Crystal record: BiPTa2O4S4 (Cm)

This crystal was derived from BiTaO2Se2 (Pm; itself made from NbO2 by substitution) by replacing 50% of the Bi by P in an ordered pattern, then replacing Se by S.

We optimised the atoms and lattice with plane-wave PBEsol in VASP, keeping the symmetry.

Computing times, on virtual CPUs of a shared server
Method | k-points | One run
PBEsol (VASP) | 5×5×5 | 3.9 min on 2 CPUs
One run is the wall time to compute the 12-atom cell from scratch, at fixed geometry with those k-points, plus any analysis of its bands, orbitals and charges, which differs between methods.

Spin-orbit coupling is left out of the properties listed below, though the crystal holds Bi. The formation energy's elemental references include orthorhombic P and the S8 molecule. In PBEsol, the valence edge lies off the points of symmetry and was only roughly located, which at times puts the hole mass 10% or more off.

The crystal is monoclinic (Cm). Its primitive cell in POSCAR format:
BiPTa2O4S4
1.0
-1.5953 3.3412 5.3623
-1.5953 -3.3412 5.3623
6.8082 0 -1.583
O S Ta P Bi
4 4 2 1 1
Direct
0.2817 0.2906 0.822
0.7906 0.7817 0.822
0.7469 0.2469 0.1581
0.2365 0.7365 0.1633
0.254 0.754 0.76
0.7396 0.2396 0.7316
0.2705 0.2463 0.2666
0.7463 0.7705 0.2666
0.9747 0.9628 0.9998
0.4628 0.4747 0.9998
0.5176 0.0176 0.4759
0.9788 0.4788 0.5345

Ta has 3 O at 1.79 to 1.98 and 1 S at 2.51 Å; Bi has 3 O at 2.42 to 2.63 and 3 S at 2.68 to 2.70 Å; P has 3 S at 2.13 to 2.23 Å.

Property | PBEsol
Band gap (eV) | 2.09
Formation energy (eV/atom) | −1.403
Volume per atom (Å³) | 18.92
Harmonic-mean electron mass (m_e) | 0.903
Harmonic-mean hole mass (m_e) | 1.57

In PBEsol the gap is indirect. Local-orbital PBE in the program SIESTA disagrees on the volume per atom, giving 21.35 Å³. The machine-learned potential SevenNet-0 has no result, as it relaxes the parent to another structure.